Computed properties of AgRh3Pt5 (Fmm2)

This crystal was derived from Rh4Pt5 (I4/mmm) by replacing 25% of the Rh by Ag in an ordered pattern.

How was it computed?
r2SCAN: meta-GGA DFT, gave the structure
PBEsol: plane-wave DFT, relaxed for itself
PET-OMAD-S: machine-learned potential, relaxed for itself

Computing times, on virtual CPUs of a shared AMD EPYC server
Method | k-points | One run
r2SCAN | 8×8×8 | 3.4 min on 1 CPU
PBEsol | 8×8×8 | 2.2 min on 1 CPU
PET-OMAD-S | n/a | under 1 s on 1 CPU
One run is the wall time to compute the 9-atom cell from scratch, at fixed geometry with those k-points, plus any analysis of its bands, orbitals and charges, which differs between methods.

The density of states is a broadened average over interpolated bands, and can be 20% or more from the value at the Fermi level itself.

Where are the atoms?
The crystal is orthorhombic, Fmm2 (No. 42), with a = 3.921 Å, b = 11.751 Å, c = 11.681 Å. Its sites are Ag 4a (0, 0, 0.3335); Rh 4a (0, 0, 0.6612), 8c (0, 0.3313, 0.0016); Pt 4a (0, 0, 0.0026), 8c (0, 0.1657, 0.1646), 8c (0, 0.3324, 0.3351).

What does the calculation predict?
Property | r2SCAN | PBEsol | PET-OMAD-S
Formation energy (eV/atom) | 0.052 | 0.060 | 0.047
Volume per atom (Å³) | 14.95 | 14.67 | 14.62
Bulk modulus (GPa) | 247 | 264 | 248
Density of states within 0.4 eV of E_F (states/eV per atom) | 1.53 | 1.58 | n/a
Shear modulus (GPa) | 85 | 93 | 92
Debye temperature from elasticity (K) | 301 | 315 | 312

It has no band gap in r2SCAN, and the states at the Fermi level are mainly Rh d and Pt d.

What is known of its stability?
At 0 K, PBEsol finds no imaginary vibration at the zone centre. In r2SCAN it is unstable against its elements.